Computed properties of MgCd2Zn2Te5 (C2/m)

The starting structure is that of ZnTe (Fm-3m), with 1/5 of the Zn replaced by Mg and 2/5 of the Zn replaced by Cd in one ordered arrangement.

We optimised the atoms and lattice with plane-wave PBE in VASP, keeping the symmetry. For comparison we relaxed it with the machine-learned potential MACE-MPA-0.

Computing times, on virtual CPUs of a shared server
Method | k-points | One run
PBE (VASP) | 6×6×5 | 3 min on 6 CPUs
TPSS (VASP) | 6×6×5 | 11 min on 12 CPUs
MACE-MPA-0 | n/a | under 1 s on 1 CPU
One run is the wall time to compute the 10-atom cell from scratch, at fixed geometry with those k-points, plus any analysis of its bands, orbitals and charges, which differs between methods.

A machine-learned potential finds that this structure, once disturbed, distorts and gains at least 67 meV per atom. The density of states is a broadened average over interpolated bands, and can be 20% or more from the value at the Fermi level itself.

Method | Formation energy (eV/atom) | Volume per atom (Å³) | Density of states at E_F (states/eV per atom)
PBE | −0.316 | 26.61 | 0.40
MACE-MPA-0 | −0.350 | 26.71 | n/a

It has no band gap in PBE, and the states at the Fermi level are mainly Te p.

At 0 K, MACE-MPA-0 finds it unstable, with imaginary vibration at the zone centre (down to 61i cm⁻¹).

data_MgCd2Zn2Te5
_symmetry_space_group_name_H-M 'C2/m'
_symmetry_Int_Tables_number 12
_cell_length_a 13.319
_cell_length_b 5.968
_cell_length_c 9.423
_cell_angle_alpha 90
_cell_angle_beta 134.72
_cell_angle_gamma 90
loop_
_atom_site_label
_atom_site_fract_x
_atom_site_fract_y
_atom_site_fract_z
Mg1 0 0 0
Zn1 0.2046 0 0.6053
Cd1 0.3959 0 0.2004
Te1 0.0957 0 0.7825
Te2 0.289 0 0.3991
Te3 0 0.5 0